In3Al2N3As2 (R3m)

In3Al2N3As2 was derived from In3Al2P3As2 (R3m; itself made from InP by substitution) by replacing P by N.

Method
The geometry is from r2SCAN (our DFT code, 500 eV cutoff) under symmetry constraints. Values from the hybrid HSE06 (our DFT code), PBEsol (our DFT code) and the machine-learned potential PET-OMat-S follow a separate relaxation.

Computing times, on virtual CPUs of a shared AMD EPYC server
Method | k-points | One run
r2SCAN (our DFT code) | 9×9×9 | 2.8 min on 1 CPU
PBEsol (our DFT code) | 9×9×9 | 1.7 min on 1 CPU
r2SCAN-L (VASP) | 9×9×9 | not given
r2SCAN+D3(BJ) (our DFT code) | 9×9×9 | 3 min on 2 CPUs
HSE06 (our DFT code) | 9×9×9 | 3.5 min on 16 CPUs
HISS (our DFT code) | 9×9×9 | 1.8 min on 16 CPUs
PET-OMat-S | n/a | under 1 s on 1 CPU
One run is the wall time to compute the 10-atom cell from scratch, at fixed geometry with those k-points, plus any analysis of its bands, orbitals and charges, which differs between methods.

HSE06 tends to make a metal's bands too wide and its moments too large, so a GGA is often nearer to measurement. The density of states is a broadened average over interpolated bands, and can be 20% or more from the value at the Fermi level itself.

Structure
data_In3Al2N3As2
_symmetry_space_group_name_H-M 'R3m'
_symmetry_Int_Tables_number 160
_cell_length_a 3.66
_cell_length_b 3.66
_cell_length_c 46.486
_cell_angle_alpha 90
_cell_angle_beta 90
_cell_angle_gamma 120
loop_
_atom_site_label
_atom_site_fract_x
_atom_site_fract_y
_atom_site_fract_z
Al1 0 0 0.9952
Al2 0 0 0.4028
N1 0 0 0.4433
N2 0 0 0.2565
N3 0 0 0.6516
As1 0 0 0.0475
As2 0 0 0.8475
In1 0 0 0.7907
In2 0 0 0.2105
In3 0 0 0.6045

Stability
At 0 K, r2SCAN finds no imaginary vibration at the zone centre.

Properties
Formation energy (eV/atom): r2SCAN gives −0.221, HSE06 gives −0.109, PBEsol gives −0.109, PET-OMat-S gives −0.112
Volume per atom (Å³): r2SCAN gives 17.98, HSE06 gives 17.88, PBEsol gives 17.82, PET-OMat-S gives 18.48
Bulk modulus (GPa): PET-OMat-S gives 83
Density of states at E_F (states/eV per atom): r2SCAN gives 0.08, HSE06 gives 0.06, PBEsol gives 0.17
Highest phonon at Γ (cm⁻¹): r2SCAN gives 662, PBEsol gives 643, PET-OMat-S gives 619

It has no band gap in r2SCAN. It has none in HSE06 or HISS either. With 13×13×13 k-points in place of 9×9×9, r2SCAN gives a density of states at E_F of 0.12 states/eV per atom.